Relaxed structures: NaCr5Se8

One point defect at a time was put into NaCr5Se8: Se vacancy (site 1 of 4); Se vacancy (site 4 of 4); Se interstitial. The perfect cell has 28 atoms. Its lattice was held, and the atoms relaxed.

NaCr5Se8 (C2/m), spin-polarized, relaxed in r2SCAN:
{"group": "C2/m", "cell": {"a": 19.059, "b": 3.665, "c": 8.986, "beta": 106.44}, "sites": [["Cr", "2d", 0, 0.5, 0.5], ["Cr", "4i", 0.156, 0, 0.4664], ["Cr", "4i", 0.2044, 0, 0.8338], ["Na", "2a", 0, 0, 0], ["Se", "4i", 0.0774, 0, 0.6475], ["Se", "4i", 0.0789, 0.5, 0.3108], ["Se", "4i", 0.1697, 0.5, 0.988], ["Se", "4i", 0.2371, 0.5, 0.653]]}

NaCr5Se8 (started in C2/m), spin-polarized, relaxed in PBEsol (doubtful: it relaxed to a cell whose proportions differ from the given one's by over 8%):
{"group": "P-1", "cell": {"a": 3.614, "b": 8.741, "c": 9.537, "alpha": 105.48, "beta": 100.92, "gamma": 90.0}, "sites": [["Cr", "1e", 0.5, 0.5, 0], ["Cr", "2i", 0.156, 0.4687, 0.3122], ["Cr", "2i", 0.2034, 0.834, 0.4071], ["Na", "1a", 0, 0, 0], ["Se", "2i", 0.0758, 0.654, 0.1515], ["Se", "2i", 0.2631, 0.3464, 0.5259], ["Se", "2i", 0.3306, 0.0079, 0.6611], ["Se", "2i", 0.4199, 0.6892, 0.8393]]}

A neutral Se vacancy (site 1 of 4) in NaCr5Se8 (C2/m), 28-atom cell, spin-polarized, relaxed in r2SCAN (doubtful: the cells may differ in a second way, such as a distortion that only some of them made, so their differences needn't come from the stated change):
27
Lattice="0 7.3292 0 2.4544 0 -8.6447 -9.5289 -1.8323 0.0989" pbc="T T T"
Se -0.83 1.835 -8.512
Se -0.779 5.494 -8.458
Na -6.094 1.836 -8.281
Cr -1.867 0.004 -7.171
Cr -1.877 3.667 -7.175
Se -6.348 -0.019 -5.807
Se -6.346 3.677 -5.814
Se 0.136 0.001 -5.598
Se -2.947 1.836 -5.605
Se 0.111 3.654 -5.63
Se -2.897 5.493 -5.625
Cr -5.206 5.491 -4.553
Cr -5.275 1.832 -4.505
Cr 1.197 5.481 -4.361
Cr 1.2 1.836 -4.34
Cr -1.829 -0.007 -4.031
Cr -1.807 3.668 -4.021
Se -4.173 -0.037 -2.935
Se -7.228 1.831 -2.924
Se -4.166 3.695 -2.932
Se -0.736 1.807 -2.692
Se -0.719 5.522 -2.697
Cr -5.226 1.833 -1.402
Cr -5.108 5.491 -1.364
Na -0.909 0.04 -0.18
Se -6.266 -0.037 -0.095
Se -6.289 3.707 -0.123

A neutral Se vacancy (site 1 of 4) in NaCr5Se8 (C2/m), 28-atom cell, spin-polarized, relaxed in PBEsol (doubtful: it relaxed to a cell whose proportions differ from the given one's by over 8%):
27
Lattice="0 7.2272 0 2.3501 0 -8.4196 -9.3644 -1.8068 0.0281" pbc="T T T"
Na 1.616 0.041 -8.403
Se -0.856 1.81 -8.338
Se -0.815 5.416 -8.284
Cr -1.884 0.006 -7.009
Cr -1.881 3.61 -7.009
Se -6.254 3.626 -5.752
Se -6.259 -0.016 -5.745
Se 0.126 0.002 -5.508
Se -2.931 1.809 -5.48
Se 0.115 3.603 -5.519
Se -2.893 5.418 -5.492
Cr -5.168 5.417 -4.479
Cr -5.225 1.809 -4.431
Cr 1.164 1.8 -4.223
Cr 1.162 5.416 -4.246
Cr -1.824 -0.004 -3.94
Cr -1.795 3.612 -3.936
Se -4.133 -0.039 -2.896
Se -4.125 3.643 -2.897
Se -7.173 1.808 -2.849
Se -0.754 1.784 -2.607
Se -0.738 5.441 -2.616
Cr -5.152 1.808 -1.406
Cr -5.051 5.414 -1.356
Se -6.182 -0.035 -0.101
Se -6.193 3.647 -0.112
Na -8.599 1.813 0.016

A neutral Se vacancy (site 4 of 4) in NaCr5Se8 (C2/m), 28-atom cell, spin-polarized, relaxed in r2SCAN (doubtful: the cells may differ in a second way, such as a distortion that only some of them made, so their differences needn't come from the stated change):
27
Lattice="0 7.3292 0 2.4544 0 -8.6447 -9.5289 -1.8323 0.0989" pbc="T T T"
Se -0.774 5.5 -8.565
Se -0.837 1.838 -8.513
Na -6.064 1.756 -8.343
Na 1.588 0.187 -8.234
Cr -1.878 -0.015 -7.197
Cr -1.847 3.679 -7.186
Se -6.232 3.682 -5.959
Se -6.354 -0.016 -5.865
Se -2.981 1.829 -5.747
Se 0.091 -0.022 -5.551
Se 0.099 3.672 -5.553
Se -2.894 5.496 -5.559
Cr -5.257 1.832 -4.569
Cr -5.233 5.497 -4.552
Cr -8.145 3.653 -4.408
Cr 1.206 1.825 -4.295
Cr -1.897 0.075 -4.047
Cr -1.881 3.58 -4.04
Se -4.186 0.006 -2.963
Se -4.169 3.65 -2.963
Se -7.223 5.452 -2.97
Se -7.246 1.864 -2.946
Se -0.75 1.815 -2.632
Cr -5.226 1.828 -1.409
Cr -5.226 5.487 -1.416
Se -6.26 -0.026 -0.078
Se -6.244 3.672 -0.057

A neutral Se vacancy (site 4 of 4) in NaCr5Se8 (C2/m), 28-atom cell, spin-polarized, relaxed in PBEsol (doubtful: it relaxed to a cell whose proportions differ from the given one's by over 8%):
27
Lattice="0 7.2272 0 2.3501 0 -8.4196 -9.3644 -1.8068 0.0281" pbc="T T T"
Na -6.167 1.72 -8.353
Se -0.792 5.422 -8.39
Se -0.852 1.816 -8.333
Na 1.595 0.148 -8.115
Cr -1.866 -0.018 -7.035
Cr -1.84 3.635 -7.023
Se -6.141 3.628 -5.875
Se -6.267 -0.012 -5.779
Se -2.95 1.806 -5.597
Se 0.097 3.624 -5.454
Se 0.081 -0.023 -5.44
Se -2.882 5.423 -5.427
Cr -5.211 1.812 -4.481
Cr -5.206 5.415 -4.463
Cr -8.02 3.604 -4.35
Cr -8.192 -0.006 -4.155
Cr -1.895 0.079 -3.975
Cr -1.877 3.527 -3.983
Se -4.147 0.009 -2.91
Se -7.195 1.844 -2.852
Se -4.124 3.602 -2.912
Se -7.183 5.372 -2.862
Se -0.788 1.801 -2.568
Cr -5.154 1.803 -1.4
Cr -5.15 5.414 -1.409
Se -6.164 -0.026 -0.068
Se -6.148 3.625 -0.052

A neutral Se interstitial in NaCr5Se8 (C2/m), 28-atom cell, spin-polarized, relaxed in r2SCAN (doubtful: the cells may differ in a second way, such as a distortion that only some of them made, so their differences needn't come from the stated change):
29
Lattice="0 7.3292 0 2.4544 0 -8.6447 -9.5289 -1.8323 0.0989" pbc="T T T"
Se -0.762 1.817 -8.46
Se -0.8 5.456 -8.49
Cr -1.801 -0.027 -7.14
Cr -1.809 3.64 -7.131
Se -5.894 -1.463 -6.895
Se -6.585 0.618 -6.125
Se -6.344 3.426 -5.75
Se 0.191 -0.013 -5.578
Se -2.871 1.793 -5.57
Se -2.802 5.428 -5.554
Se 0.087 3.685 -5.511
Cr -5.13 5.263 -4.619
Cr -5.144 1.789 -4.433
Cr -8.294 0.03 -4.224
Cr -8.279 3.649 -4.154
Cr -1.764 -0.03 -3.989
Cr -1.791 3.637 -3.938
Se -7.075 5.519 -3.072
Se -4.104 -0.073 -2.965
Se -7.153 1.808 -2.902
Se -4.082 3.618 -2.869
Se -0.682 1.796 -2.659
Se -0.704 5.475 -2.629
Cr -5.127 1.809 -1.359
Cr -5.192 5.483 -1.39
Na -1.012 -0.038 -0.276
Na -8.694 1.882 -0.261
Se -6.162 0.004 -0.054
Se -6.207 3.647 -0.028

A neutral Se interstitial in NaCr5Se8 (C2/m), 28-atom cell, spin-polarized, relaxed in PBEsol (doubtful: the cells may differ in a second way, such as a distortion that only some of them made, so their differences needn't come from the stated change):
29
Lattice="0 7.2272 0 2.3501 0 -8.4196 -9.3644 -1.8068 0.0281" pbc="T T T"
Se -0.813 1.804 -8.305
Se -0.841 5.375 -8.334
Cr -1.805 -0.026 -6.982
Cr -1.821 3.595 -6.973
Se -5.73 5.706 -6.823
Se -6.453 0.574 -5.994
Se -6.295 3.366 -5.68
Se 0.2 -0.01 -5.503
Se -2.851 1.771 -5.462
Se 0.096 3.631 -5.444
Se -2.777 5.371 -5.434
Cr -5.075 5.201 -4.523
Cr -5.077 1.778 -4.342
Cr -8.174 0.022 -4.181
Cr -8.185 3.599 -4.113
Cr -1.747 -0.024 -3.916
Cr -1.777 3.58 -3.877
Se -7.015 5.438 -3.004
Se -4.065 -0.073 -2.932
Se -7.083 1.788 -2.85
Se -4.034 3.569 -2.831
Se -0.704 1.78 -2.594
Se -0.744 5.393 -2.564
Cr -5.086 1.792 -1.36
Cr -5.136 5.41 -1.397
Na -8.677 1.899 -0.283
Na -0.961 -0.026 -0.232
Se -6.077 -0.009 -0.058
Se -6.13 3.613 -0.034
